Crystal record: Lu2Co2O3Se2 (I4/mmm)

This crystal was modelled from Pr2Fe2O3Se2 (I4/mmm) by replacing Pr by Lu, then replacing Fe by Co.

Our DFT code relaxed the cell in PBEsol, with our DFT code's soft PAW datasets, plane waves to 420 eV, Gaussian smearing of 0.1 eV. That geometry also served for TM (VASP). A copy was also relaxed with the machine-learned potential PET-OMat-S.

Computing times, on virtual CPUs of a shared Intel Xeon server
Method | k-points | One run
PBEsol (our DFT code) | 8×8×8 | 2.3 min on 1 CPU
TM (VASP) | 8×8×8 | not given
r2SCAN (VASP) | 8×8×8 | not given
HSE06 (our DFT code) | 8×8×8 | 92 s on 16 CPUs
PET-OMat-S | n/a | under 1 s on 1 CPU
PBEsol+DMFT (w2dynamics) | 10×10×10 | not given
One run is the wall time to compute the 9-atom cell from scratch, at fixed geometry with those k-points, plus any analysis of its bands, orbitals and charges, which differs between methods. DMFT's k-points and times are for primitive cells, which can have fewer atoms, and one run covers its bands and all the iterations of its loop.

A machine-learned potential finds that this structure, once disturbed, distorts and gains at least 30 meV per atom. TM is Tao and Mo's meta-GGA, which comes from an expansion of the density matrix. The density of states is a broadened average over interpolated bands, and can be 20% or more from the value at the Fermi level itself. Bulk Lu2Co2O3Se2 was computed with parallel spins. At its relaxed geometry under PBEsol, the lower of two antiparallel starts ends about 75 meV per magnetic atom lower, so the moment, gap and stability given are not the ground state's.

The crystal is tetragonal (I4/mmm). Its primitive cell in POSCAR format:
Lu2Co2O3Se2
1.0
0 -3.7885 0
-3.7885 0 0
1.8942 -1.8942 -9.02
O Co Se Lu
3 2 2 2
Direct
0 0 0
0.75 0.75 0.5
0.25 0.25 0.5
0.5 0 0
0 0.5 0
0.4004 0.5996 0.1992
0.5996 0.4004 0.8008
0.1898 0.8102 0.6205
0.8102 0.1898 0.3795

Property | Method and value
Formation energy (eV/atom) | PBEsol gives −1.803
Spin moment per atom (μB) | PBEsol gives 0.52, TM gives 0.54
Volume per atom (Å³) | PBEsol gives 14.38, PET-OMat-S gives 15.68
Bulk modulus (GPa) | PBEsol gives 81, PET-OMat-S gives 89
Density of states at E_F (states/eV per atom) | PBEsol gives 0.65, TM gives 0.36

It has no band gap in PBEsol, and the states at the Fermi level are mainly Co d. Dynamical mean-field theory (PBEsol+DMFT in w2dynamics; U = 8.1 eV and J = 0.88 eV on Co d; a static U of 8 eV on O p and 3 eV on Se p; no 4f states) describes the paramagnet at 600 K. Such results depend on U and J, and a gap is typically 0.6 eV off. The paramagnet is an insulator, whose states are 69% Co d just below the gap and 76% just above. It has a gap of about 2.7 eV and unscreened d moments of up to 2.8 μB.

At 0 K, PBEsol finds it unstable in this magnetic order.